Relaxed structures: Hg3Zn5S3Se5

One point defect at a time was put into Hg3Zn5S3Se5: S vacancy (site 3 of 3); Se-on-Zn antisite (site 4 of 5); Se vacancy (site 5 of 5). The perfect cell has 48 atoms. Its lattice was held, and the atoms relaxed.

Hg3Zn5S3Se5 (P3m1), relaxed in HSE06:
{"group": "P3m1", "cell": {"a": 4.078, "c": 26.864}, "sites": [["Hg", "1a", 0, 0, 0.1289], ["Hg", "1a", 0, 0, 0.3797], ["Hg", "1a", 0, 0, 0.6223], ["S", "1a", 0, 0, 0.4744], ["S", "1c", "2/3", "1/3", 0.3438], ["S", "1c", "2/3", "1/3", 0.5865], ["Se", "1a", 0, 0, 0.2267], ["Se", "1a", 0, 0, 0.7208], ["Se", "1a", 0, 0, 0.9647], ["Se", "1c", "2/3", "1/3", 0.0861], ["Se", "1c", "2/3", "1/3", 0.8426], ["Zn", "1a", 0, 0, 0.8729], ["Zn", "1c", "2/3", "1/3", 0.2565], ["Zn", "1c", "2/3", "1/3", 0.4992], ["Zn", "1c", "2/3", "1/3", 0.7507], ["Zn", "1c", "2/3", "1/3", 0.9945]]}

Hg3Zn5S3Se5 (P3m1), relaxed in r2SCAN+D4:
{"group": "P3m1", "cell": {"a": 4.034, "c": 26.795}, "sites": [["Hg", "1a", 0, 0, 0.3765], ["Hg", "1a", 0, 0, 0.6195], ["Hg", "1a", 0, 0, 0.8707], ["S", "1a", 0, 0, 0.5251], ["S", "1b", "1/3", "2/3", 0.4141], ["S", "1b", "1/3", "2/3", 0.6572], ["Se", "1a", 0, 0, 0.0361], ["Se", "1a", 0, 0, 0.2784], ["Se", "1a", 0, 0, 0.7732], ["Se", "1b", "1/3", "2/3", 0.1574], ["Se", "1b", "1/3", "2/3", 0.9155], ["Zn", "1a", 0, 0, 0.1271], ["Zn", "1b", "1/3", "2/3", 0.0062], ["Zn", "1b", "1/3", "2/3", 0.2486], ["Zn", "1b", "1/3", "2/3", 0.5007], ["Zn", "1b", "1/3", "2/3", 0.7437]]}

A neutral S vacancy (site 3 of 3) in Hg3Zn5S3Se5 (P3m1), 48-atom cell, relaxed in HSE06:
{"group": "P31m", "cell": {"a": 7.062, "c": 26.864}, "sites": [["Hg", "3c", 0, 0.2528, 0.6175], ["Hg", "3c", 0, 0.3326, 0.1289], ["Hg", "3c", 0, 0.3353, 0.3815], ["S", "1a", 0, 0, 0.3464], ["S", "2b", "1/3", "2/3", 0.3458], ["S", "2b", "1/3", "2/3", 0.5925], ["S", "3c", 0, 0.3311, 0.4775], ["Se", "1a", 0, 0, 0.086], ["Se", "1a", 0, 0, 0.8433], ["Se", "2b", "1/3", "2/3", 0.0866], ["Se", "2b", "1/3", "2/3", 0.8397], ["Se", "3c", 0, 0.3276, 0.7179], ["Se", "3c", 0, 0.333, 0.2279], ["Se", "3c", 0, 0.3343, 0.9639], ["Zn", "1a", 0, 0, 0.258], ["Zn", "1a", 0, 0, 0.4883], ["Zn", "1a", 0, 0, 0.7516], ["Zn", "1a", 0, 0, 0.993], ["Zn", "2b", "1/3", "2/3", 0.2574], ["Zn", "2b", "1/3", "2/3", 0.5075], ["Zn", "2b", "1/3", "2/3", 0.746], ["Zn", "2b", "1/3", "2/3", 0.9939], ["Zn", "3c", 0, 0.3361, 0.8709]]}

A neutral S vacancy (site 3 of 3) in Hg3Zn5S3Se5 (P3m1), 48-atom cell, relaxed in PBEsol:
{"group": "P31m", "cell": {"a": 6.975, "c": 26.67}, "sites": [["Hg", "3c", 0, 0.2491, 0.616], ["Hg", "3c", 0, 0.3325, 0.1296], ["Hg", "3c", 0, 0.3338, 0.3833], ["S", "1a", 0, 0, 0.3463], ["S", "2b", "1/3", "2/3", 0.3463], ["S", "2b", "1/3", "2/3", 0.5931], ["S", "3c", 0, 0.3317, 0.4793], ["Se", "1a", 0, 0, 0.0847], ["Se", "1a", 0, 0, 0.8425], ["Se", "2b", "1/3", "2/3", 0.0854], ["Se", "2b", "1/3", "2/3", 0.8385], ["Se", "3c", 0, 0.3271, 0.7169], ["Se", "3c", 0, 0.3333, 0.2285], ["Se", "3c", 0, 0.3345, 0.9628], ["Zn", "1a", 0, 0, 0.2585], ["Zn", "1a", 0, 0, 0.4931], ["Zn", "1a", 0, 0, 0.7511], ["Zn", "1a", 0, 0, 0.9922], ["Zn", "2b", "1/3", "2/3", 0.2585], ["Zn", "2b", "1/3", "2/3", 0.508], ["Zn", "2b", "1/3", "2/3", 0.745], ["Zn", "2b", "1/3", "2/3", 0.9932], ["Zn", "3c", 0, 0.3365, 0.8702]]}

A neutral S vacancy (site 3 of 3) in Hg3Zn5S3Se5 (P3m1), 48-atom cell, relaxed in r2SCAN:
{"group": "P31m", "cell": {"a": 7.018, "c": 26.887}, "sites": [["Hg", "3c", 0, 0.248, 0.6173], ["Hg", "3c", 0, 0.3324, 0.1293], ["Hg", "3c", 0, 0.335, 0.3828], ["S", "1a", 0, 0, 0.3458], ["S", "2b", "1/3", "2/3", 0.3453], ["S", "2b", "1/3", "2/3", 0.5929], ["S", "3c", 0, 0.3314, 0.4788], ["Se", "1a", 0, 0, 0.0843], ["Se", "1a", 0, 0, 0.8429], ["Se", "2b", "1/3", "2/3", 0.085], ["Se", "2b", "1/3", "2/3", 0.8393], ["Se", "3c", 0, 0.3279, 0.7181], ["Se", "3c", 0, 0.333, 0.2282], ["Se", "3c", 0, 0.3344, 0.963], ["Zn", "1a", 0, 0, 0.2581], ["Zn", "1a", 0, 0, 0.4895], ["Zn", "1a", 0, 0, 0.7517], ["Zn", "1a", 0, 0, 0.9922], ["Zn", "2b", "1/3", "2/3", 0.2577], ["Zn", "2b", "1/3", "2/3", 0.5083], ["Zn", "2b", "1/3", "2/3", 0.7461], ["Zn", "2b", "1/3", "2/3", 0.9931], ["Zn", "3c", 0, 0.3361, 0.8706]]}

A neutral S vacancy (site 3 of 3) in Hg3Zn5S3Se5 (P3m1), 48-atom cell, relaxed in r2SCAN+D4:
{"group": "P31m", "cell": {"a": 6.988, "c": 26.795}, "sites": [["Hg", "3c", 0, 0.2474, 0.6168], ["Hg", "3c", 0, 0.3324, 0.1295], ["Hg", "3c", 0, 0.3347, 0.3833], ["S", "1a", 0, 0, 0.3459], ["S", "2b", "1/3", "2/3", 0.3455], ["S", "2b", "1/3", "2/3", 0.5932], ["S", "3c", 0, 0.3316, 0.4793], ["Se", "1a", 0, 0, 0.0841], ["Se", "1a", 0, 0, 0.8426], ["Se", "2b", "1/3", "2/3", 0.0848], ["Se", "2b", "1/3", "2/3", 0.8389], ["Se", "3c", 0, 0.3278, 0.7176], ["Se", "3c", 0, 0.3331, 0.2283], ["Se", "3c", 0, 0.3345, 0.9627], ["Zn", "1a", 0, 0, 0.2583], ["Zn", "1a", 0, 0, 0.4912], ["Zn", "1a", 0, 0, 0.7515], ["Zn", "1a", 0, 0, 0.9919], ["Zn", "2b", "1/3", "2/3", 0.2579], ["Zn", "2b", "1/3", "2/3", 0.5085], ["Zn", "2b", "1/3", "2/3", 0.7456], ["Zn", "2b", "1/3", "2/3", 0.9929], ["Zn", "3c", 0, 0.3363, 0.8703]]}

A neutral Se-on-Zn antisite (site 4 of 5) in Hg3Zn5S3Se5 (P3m1), 48-atom cell, relaxed in HSE06:
48
Lattice="0 7.0624 0 -6.1163 -3.5312 0 0 0 26.8639" pbc="T T T"
Se -4.082 4.701 2.317
Se -6.114 1.158 2.35
Se -2.05 1.158 2.35
Hg -4.082 -0.024 3.499
Hg -6.112 3.523 3.471
Hg -2.052 3.523 3.471
Se -4.082 0.037 6.109
Se -0.003 0.039 6.092
Se -2.045 3.57 6.092
Zn -4.082 -2.318 6.891
Zn -2.039 1.221 6.888
Zn -0.009 4.752 6.888
S -4.082 -2.291 9.225
S -2.04 1.245 9.225
S -0.008 4.776 9.225
Hg -4.082 0.066 10.172
Hg -0.002 0.067 10.187
Hg -2.045 3.598 10.187
S -4.082 0.105 12.705
S -0.001 0.108 12.721
S -2.047 3.639 12.721
Zn -4.082 -2.242 13.399
Zn -6.112 1.28 13.364
Zn -2.052 1.28 13.364
S -4.082 -2.121 15.737
S -2.047 1.304 15.7
S -0.001 4.835 15.7
Hg -6.076 -3.369 16.569
Hg -2.088 3.693 16.569
Hg -4.082 0.319 16.845
Se -1.881 3.349 19.245
Se -0.166 6.88 19.245
Se -4.082 -0.058 19.349
Zn -6.036 1.089 20.144
Zn -2.128 1.089 20.144
Se -4.082 3.843 20.439
Se -2.024 1.115 22.629
Se -0.024 4.646 22.629
Se -4.082 4.635 22.868
Zn -4.082 0.02 23.451
Zn -1.991 3.422 23.524
Zn -0.057 6.953 23.524
Se -4.082 -0.046 25.927
Se -2.028 3.467 25.975
Se -0.02 6.998 25.975
Zn -4.082 4.66 26.722
Zn -6.11 1.116 26.768
Zn -2.054 1.116 26.768

A neutral Se-on-Zn antisite (site 4 of 5) in Hg3Zn5S3Se5 (P3m1), 48-atom cell, relaxed in PBEsol:
48
Lattice="0 6.9752 0 -6.0407 -3.4876 0 0 0 26.6697" pbc="T T T"
Se -6.036 1.135 2.309
Se -2.027 1.135 2.309
Se -4.032 4.638 2.265
Hg -4.032 -0.034 3.49
Hg -6.032 3.475 3.456
Hg -2.031 3.475 3.456
Se -4.032 0.041 6.076
Se -0.003 0.044 6.053
Se -2.02 3.532 6.053
Zn -4.032 -2.285 6.848
Zn -2.012 1.212 6.843
Zn -0.01 4.7 6.843
S -2.014 1.242 9.149
S -0.009 4.729 9.149
S -4.032 -2.25 9.152
Hg -4.032 0.079 10.118
Hg -0.002 0.077 10.133
Hg -2.02 3.565 10.133
S -4.032 0.13 12.63
S -0.001 0.133 12.645
S -2.021 3.621 12.645
Zn -4.032 -2.193 13.306
Zn -6.036 1.292 13.272
Zn -2.027 1.292 13.272
S -4.032 -2.025 15.615
S -2.012 1.331 15.581
S -0.01 4.819 15.581
Hg -5.984 -3.277 16.48
Hg -2.079 3.698 16.48
Hg -4.032 0.4 16.734
Se -1.831 3.26 19.102
Se -0.191 6.747 19.102
Se -4.032 -0.17 19.195
Zn -5.929 1.03 19.997
Zn -2.135 1.03 19.997
Se -4.032 3.747 20.305
Se -2 1.084 22.45
Se -0.022 4.572 22.45
Se -4.032 4.567 22.724
Zn -4.032 0.01 23.279
Zn -1.963 3.362 23.344
Zn -0.059 6.849 23.344
Se -4.032 -0.063 25.726
Se -2 3.402 25.772
Se -0.023 6.89 25.772
Zn -4.032 4.58 26.505
Zn -6.034 1.082 26.563
Zn -2.029 1.082 26.563

A neutral Se-on-Zn antisite (site 4 of 5) in Hg3Zn5S3Se5 (P3m1), 48-atom cell, relaxed in r2SCAN:
48
Lattice="0 7.0178 0 -6.0776 -3.5089 0 0 0 26.8873" pbc="T T T"
Se -6.073 1.141 2.315
Se -2.039 1.141 2.315
Se -4.056 4.665 2.276
Hg -4.056 -0.036 3.516
Hg -6.071 3.492 3.482
Hg -2.042 3.492 3.482
Se -4.056 0.042 6.12
Se -0.003 0.045 6.098
Se -2.032 3.554 6.098
Zn -4.056 -2.299 6.895
Zn -2.025 1.22 6.892
Zn -0.01 4.729 6.892
S -4.056 -2.271 9.209
S -2.025 1.244 9.208
S -0.01 4.753 9.208
Hg -4.056 0.071 10.198
Hg -0.002 0.07 10.218
Hg -2.033 3.579 10.218
S -4.056 0.128 12.727
S -0.001 0.131 12.747
S -2.034 3.64 12.747
Zn -4.056 -2.208 13.421
Zn -6.071 1.295 13.383
Zn -2.041 1.295 13.383
S -4.056 -2.04 15.738
S -2.029 1.334 15.7
S -0.006 4.843 15.7
Hg -6.02 -3.295 16.616
Hg -2.092 3.722 16.616
Hg -4.056 0.418 16.898
Se -1.846 3.274 19.266
Se -0.189 6.783 19.266
Se -4.056 -0.121 19.367
Zn -5.987 1.033 20.178
Zn -2.125 1.033 20.178
Se -4.056 3.771 20.473
Se -2.01 1.089 22.645
Se -0.025 4.598 22.645
Se -4.056 4.593 22.903
Zn -4.056 0.007 23.476
Zn -1.978 3.383 23.544
Zn -0.057 6.891 23.544
Se -4.056 -0.058 25.934
Se -2.013 3.43 25.98
Se -0.021 6.939 25.98
Zn -4.056 4.615 26.726
Zn -6.071 1.095 26.777
Zn -2.041 1.095 26.777

A neutral Se-on-Zn antisite (site 4 of 5) in Hg3Zn5S3Se5 (P3m1), 48-atom cell, relaxed in r2SCAN+D4:
48
Lattice="0 6.9877 0 -6.0515 -3.4938 0 0 0 26.7955" pbc="T T T"
Se -6.046 1.136 2.303
Se -2.032 1.136 2.303
Se -4.039 4.648 2.262
Hg -4.039 -0.035 3.512
Hg -6.044 3.479 3.471
Hg -2.034 3.479 3.471
Se -4.039 0.04 6.103
Se -0.003 0.042 6.076
Se -2.023 3.536 6.076
Zn -4.039 -2.293 6.873
Zn -2.015 1.213 6.869
Zn -0.011 4.707 6.869
S -4.039 -2.266 9.178
S -2.015 1.235 9.177
S -0.011 4.729 9.177
Hg -4.039 0.065 10.166
Hg -0.002 0.064 10.191
Hg -2.024 3.558 10.191
S -4.039 0.131 12.686
S -0.001 0.135 12.709
S -2.025 3.629 12.709
Zn -6.045 1.294 13.338
Zn -2.033 1.294 13.338
Zn -4.039 -2.194 13.374
S -2.02 1.343 15.648
S -0.006 4.837 15.648
S -4.039 -2.011 15.683
Hg -5.992 -3.261 16.568
Hg -2.086 3.726 16.568
Hg -4.039 0.439 16.846
Se -1.837 3.242 19.196
Se -0.189 6.736 19.196
Se -4.039 -0.155 19.298
Zn -5.959 1.007 20.109
Zn -2.119 1.007 20.109
Se -4.039 3.739 20.403
Se -2 1.086 22.564
Se -0.026 4.58 22.564
Se -4.039 4.578 22.821
Zn -4.039 0.011 23.392
Zn -1.97 3.371 23.461
Zn -0.056 6.865 23.461
Se -4.039 -0.055 25.84
Se -2.005 3.417 25.888
Se -0.022 6.911 25.888
Zn -4.039 4.598 26.629
Zn -6.045 1.091 26.683
Zn -2.033 1.091 26.683

A neutral Se vacancy (site 5 of 5) in Hg3Zn5S3Se5 (P3m1), 48-atom cell, relaxed in HSE06:
47
Lattice="0 7.0624 0 -6.1163 -3.5312 0 0 0 26.8639" pbc="T T T"
Se -2.17 1.326 2.062
Se -0.192 4.751 2.062
Se -4.083 -2.348 2.318
Hg -4.237 0.108 3.236
Hg -0.171 0.088 3.236
Hg -1.939 3.476 3.527
Se -0.087 0.035 5.933
Se -4.149 0.061 5.933
Se -2.104 3.571 6.089
Zn -4.193 -2.285 6.788
Zn -2.106 1.178 6.834
Zn -0.033 4.769 6.834
S -4.122 -2.326 9.155
S -2.076 1.19 9.187
S -0.028 4.738 9.187
Hg -4.114 0.013 10.186
Hg -0.028 0.029 10.186
Hg -2.08 3.557 10.16
S -4.062 -0.008 12.736
S -6.1 3.526 12.736
S -2.025 3.526 12.728
Zn -6.095 1.169 13.437
Zn -2.019 1.166 13.437
Zn -4.059 4.7 13.435
S -1.991 1.135 15.798
S -6.054 1.16 15.798
S -4.043 4.691 15.792
Hg -1.993 3.507 16.728
Hg -4.029 -0.03 16.824
Hg -6.064 3.508 16.824
Se -1.944 3.479 19.395
Se -3.98 -0.066 19.482
Se -6.009 3.484 19.482
Zn -6.049 1.105 20.271
Zn -1.941 1.158 20.271
Zn -3.933 4.628 20.332
Se -6.03 1.085 22.751
Se -1.914 1.152 22.751
Se -3.836 4.571 22.828
Zn -3.961 -0.1 23.471
Zn -5.969 3.484 23.471
Zn -1.773 3.38 23.989
Se -0.1 -0.052 25.918
Se -4.08 0.117 25.918
Zn -1.885 1.687 26.393
Zn -0.363 4.324 26.393
Zn -4.55 -2.079 26.856

A neutral Se vacancy (site 5 of 5) in Hg3Zn5S3Se5 (P3m1), 48-atom cell, relaxed in PBEsol:
47
Lattice="0 6.9752 0 -6.0407 -3.4876 0 0 0 26.6697" pbc="T T T"
Se -2.182 1.321 1.978
Se -0.219 4.72 1.978
Se -3.995 4.634 2.278
Hg -4.236 0.096 3.188
Hg -0.185 0.137 3.188
Hg -1.853 3.397 3.515
Se -0.084 0.029 5.867
Se -4.092 0.062 5.867
Se -2.07 3.523 6.055
Zn -4.144 -2.255 6.718
Zn -2.072 1.155 6.779
Zn -0.02 4.708 6.779
S -4.066 -2.3 9.058
S -2.044 1.168 9.103
S -0.017 4.677 9.103
Hg -4.057 0.004 10.126
Hg -0.017 0.027 10.126
Hg -2.049 3.51 10.092
S -1.997 3.481 12.644
S -4.01 -0.01 12.655
S -6.021 3.481 12.655
Zn -6.018 1.154 13.342
Zn -1.993 1.151 13.342
Zn -4.007 4.641 13.341
S -5.974 1.15 15.677
S -1.967 1.114 15.677
S -3.999 4.636 15.672
Hg -1.969 3.464 16.612
Hg -3.98 -0.03 16.736
Hg -5.989 3.465 16.736
Se -1.924 3.439 19.265
Se -3.935 -0.065 19.375
Se -5.937 3.444 19.375
Zn -5.985 1.091 20.148
Zn -1.922 1.153 20.148
Zn -3.882 4.569 20.218
Se -5.959 1.064 22.603
Se -1.885 1.144 22.603
Se -3.767 4.503 22.689
Zn -3.905 -0.105 23.314
Zn -5.887 3.438 23.314
Zn -1.739 3.332 23.867
Se -0.125 -0.06 25.732
Se -4.035 0.142 25.732
Zn -1.838 1.733 26.158
Zn -0.404 4.216 26.158
Zn -4.524 -2.036 26.659

A neutral Se vacancy (site 5 of 5) in Hg3Zn5S3Se5 (P3m1), 48-atom cell, relaxed in r2SCAN:
47
Lattice="0 7.0178 0 -6.0776 -3.5089 0 0 0 26.8873" pbc="T T T"
Se -2.179 1.332 1.998
Se -0.215 4.734 1.998
Se -4.032 4.67 2.284
Hg -4.244 0.103 3.22
Hg -0.184 0.119 3.22
Hg -1.871 3.422 3.548
Se -0.085 0.03 5.921
Se -4.118 0.062 5.921
Se -2.086 3.546 6.1
Zn -4.17 -2.268 6.774
Zn -2.087 1.163 6.833
Zn -0.023 4.738 6.833
S -4.096 -2.311 9.122
S -2.061 1.178 9.165
S -0.022 4.708 9.165
Hg -4.087 0.008 10.214
Hg -0.022 0.03 10.214
Hg -2.067 3.535 10.179
S -2.009 3.502 12.749
S -4.034 -0.01 12.76
S -6.058 3.502 12.76
Zn -6.054 1.161 13.457
Zn -2.004 1.158 13.457
Zn -4.031 4.669 13.455
S -1.98 1.122 15.798
S -6.012 1.157 15.798
S -4.025 4.666 15.793
Hg -1.983 3.487 16.759
Hg -4.006 -0.029 16.884
Hg -6.028 3.487 16.884
Se -1.932 3.457 19.431
Se -3.955 -0.067 19.536
Se -5.97 3.462 19.536
Zn -6.017 1.096 20.316
Zn -1.929 1.158 20.316
Zn -3.903 4.595 20.385
Se -5.995 1.075 22.779
Se -1.901 1.15 22.779
Se -3.801 4.536 22.864
Zn -3.934 -0.103 23.499
Zn -5.928 3.462 23.499
Zn -1.748 3.351 24.054
Se -0.11 -0.049 25.929
Se -4.062 0.123 25.929
Zn -1.853 1.725 26.381
Zn -0.392 4.255 26.381
Zn -4.543 -2.053 26.876

A neutral Se vacancy (site 5 of 5) in Hg3Zn5S3Se5 (P3m1), 48-atom cell, relaxed in r2SCAN+D4:
47
Lattice="0 6.9877 0 -6.0515 -3.4938 0 0 0 26.7955" pbc="T T T"
Se -2.169 1.327 1.981
Se -0.214 4.712 1.981
Se -4.001 4.641 2.271
Hg -4.223 0.099 3.203
Hg -0.178 0.118 3.203
Hg -1.851 3.4 3.544
Se -0.083 0.028 5.893
Se -4.098 0.061 5.893
Se -2.074 3.529 6.083
Zn -4.153 -2.258 6.745
Zn -2.076 1.155 6.807
Zn -0.018 4.718 6.807
S -4.077 -2.302 9.085
S -2.051 1.171 9.131
S -0.02 4.688 9.131
Hg -2.058 3.52 10.146
Hg -4.069 0.006 10.183
Hg -0.021 0.031 10.183
S -4.016 -0.01 12.718
S -6.032 3.487 12.718
S -2 3.487 12.707
Zn -6.029 1.156 13.41
Zn -1.996 1.153 13.41
Zn -4.014 4.649 13.408
S -1.973 1.116 15.744
S -5.985 1.155 15.744
S -4.012 4.648 15.738
Hg -1.977 3.473 16.699
Hg -3.991 -0.027 16.837
Hg -6.004 3.474 16.837
Se -1.926 3.444 19.361
Se -3.94 -0.066 19.477
Se -5.945 3.449 19.477
Zn -5.995 1.091 20.25
Zn -1.923 1.157 20.25
Zn -3.885 4.575 20.322
Se -5.977 1.067 22.704
Se -1.893 1.152 22.704
Se -3.782 4.515 22.793
Zn -3.916 -0.099 23.418
Zn -5.905 3.445 23.418
Zn -1.749 3.341 23.99
Se -0.115 -0.051 25.841
Se -4.046 0.129 25.841
Zn -1.857 1.725 26.284
Zn -0.403 4.244 26.284
Zn -4.512 -2.051 26.776
